Relaxed structures: Nb2W3Mo2

One point defect at a time was put into Nb2W3Mo2: Nb vacancy; Mo-on-Nb antisite; W vacancy (next to 1 Mo, 3 Nb and 4 W). The perfect cell has 28 atoms. Its lattice was held, and the atoms relaxed.

A neutral Nb vacancy in Nb2W3Mo2 (R-3m), 28-atom cell, relaxed in r2SCAN:
{"group": "R3m", "cell": {"a": 9.032, "c": 19.39}, "sites": [["Mo", "3a", 0, 0, 0.2142], ["Mo", "3a", 0, 0, 0.7843], ["Mo", "9b", 0.0069, 0.5035, 0.7841], ["Mo", "9b", 0.1671, 0.3341, 0.5483], ["Nb", "3a", 0, 0, 0.9292], ["Nb", "9b", 0.0003, 0.5001, 0.9265], ["Nb", "9b", 0.1668, 0.3336, 0.4067], ["W", "3a", 0, 0, 0.3562], ["W", "3a", 0, 0, 0.5001], ["W", "3a", 0, 0, 0.6442], ["W", "9b", 0.0006, 0.5003, 0.6446], ["W", "9b", 0.1678, 0.3356, 0.833], ["W", "9b", 0.1692, 0.3384, 0.6896]]}

A neutral Nb vacancy in Nb2W3Mo2 (R-3m), 28-atom cell, relaxed in PBEsol:
{"group": "R3m", "cell": {"a": 8.977, "c": 19.268}, "sites": [["Mo", "3a", 0, 0, 0.2139], ["Mo", "3a", 0, 0, 0.7847], ["Mo", "9b", 0.0061, 0.503, 0.7843], ["Mo", "9b", 0.1671, 0.3343, 0.5483], ["Nb", "3a", 0, 0, 0.9291], ["Nb", "9b", 0.0002, 0.5001, 0.9266], ["Nb", "9b", 0.1668, 0.3337, 0.4066], ["W", "3a", 0, 0, 0.3561], ["W", "3a", 0, 0, 0.4999], ["W", "3a", 0, 0, 0.6441], ["W", "9b", 0.0006, 0.5003, 0.6445], ["W", "9b", 0.1678, 0.3357, 0.833], ["W", "9b", 0.169, 0.338, 0.6897]]}

A neutral Mo-on-Nb antisite in Nb2W3Mo2 (R-3m), 28-atom cell, relaxed in r2SCAN:
{"group": "R3m", "cell": {"a": 9.032, "c": 19.39}, "sites": [["Mo", "3a", 0, 0, 0.0724], ["Mo", "3a", 0, 0, 0.2137], ["Mo", "3a", 0, 0, 0.7848], ["Mo", "9b", 0.0025, 0.5012, 0.7851], ["Mo", "9b", 0.1667, 0.3334, 0.548], ["Nb", "3a", 0, 0, 0.9275], ["Nb", "9b", 0.0001, 0.5001, 0.927], ["Nb", "9b", 0.1667, 0.3334, 0.4066], ["W", "3a", 0, 0, 0.3564], ["W", "3a", 0, 0, 0.5002], ["W", "3a", 0, 0, 0.6442], ["W", "9b", 0.1667, 0.3335, 0.9774], ["W", "9b", 0.1669, 0.3338, 0.8333], ["W", "9b", 0.168, 0.3361, 0.6895]]}

A neutral Mo-on-Nb antisite in Nb2W3Mo2 (R-3m), 28-atom cell, relaxed in PBEsol:
{"group": "R3m", "cell": {"a": 8.977, "c": 19.268}, "sites": [["Mo", "3a", 0, 0, 0.0723], ["Mo", "3a", 0, 0, 0.2138], ["Mo", "3a", 0, 0, 0.7849], ["Mo", "9b", 0.0022, 0.5011, 0.7853], ["Mo", "9b", 0.1667, 0.3334, 0.5478], ["Nb", "3a", 0, 0, 0.9276], ["Nb", "9b", 0.0001, 0.5, 0.9272], ["Nb", "9b", 0.1667, 0.3334, 0.4064], ["W", "3a", 0, 0, 0.3566], ["W", "3a", 0, 0, 0.5002], ["W", "3a", 0, 0, 0.6439], ["W", "9b", 0.1667, 0.3334, 0.9772], ["W", "9b", 0.167, 0.3339, 0.8333], ["W", "9b", 0.1679, 0.3358, 0.6897]]}

A neutral W vacancy (next to 1 Mo, 3 Nb and 4 W) in Nb2W3Mo2 (R-3m), 28-atom cell, relaxed in r2SCAN:
{"group": "R3m", "cell": {"a": 9.032, "c": 19.39}, "sites": [["Mo", "3a", 0, 0, 0.2857], ["Mo", "3a", 0, 0, 0.7155], ["Mo", "9b", 0.0012, 0.5006, 0.2853], ["Mo", "9b", 0.0019, 0.5009, 0.7143], ["Nb", "3a", 0, 0, 0.4269], ["Nb", "3a", 0, 0, 0.5735], ["Nb", "9b", 0.0016, 0.5008, 0.4267], ["Nb", "9b", 0.0136, 0.5068, 0.5719], ["W", "3a", 0, 0, 0.0016], ["W", "3a", 0, 0, 0.1465], ["W", "9b", 0.0011, 0.5006, 0.9997], ["W", "9b", 0.0012, 0.5006, 0.856], ["W", "9b", 0.0023, 0.5011, 0.1442]]}

A neutral W vacancy (next to 1 Mo, 3 Nb and 4 W) in Nb2W3Mo2 (R-3m), 28-atom cell, relaxed in PBEsol:
{"group": "R3m", "cell": {"a": 8.977, "c": 19.268}, "sites": [["Mo", "3a", 0, 0, 0.2154], ["Mo", "3a", 0, 0, 0.7856], ["Mo", "9b", 0.0011, 0.5006, 0.7854], ["Mo", "9b", 0.0017, 0.5009, 0.2142], ["Nb", "3a", 0, 0, 0.0734], ["Nb", "3a", 0, 0, 0.927], ["Nb", "9b", 0.0017, 0.5008, 0.9269], ["Nb", "9b", 0.0127, 0.5064, 0.0719], ["W", "3a", 0, 0, 0.5016], ["W", "3a", 0, 0, 0.6459], ["W", "9b", 0.0007, 0.5003, 0.4998], ["W", "9b", 0.0011, 0.5005, 0.3561], ["W", "9b", 0.002, 0.501, 0.644]]}
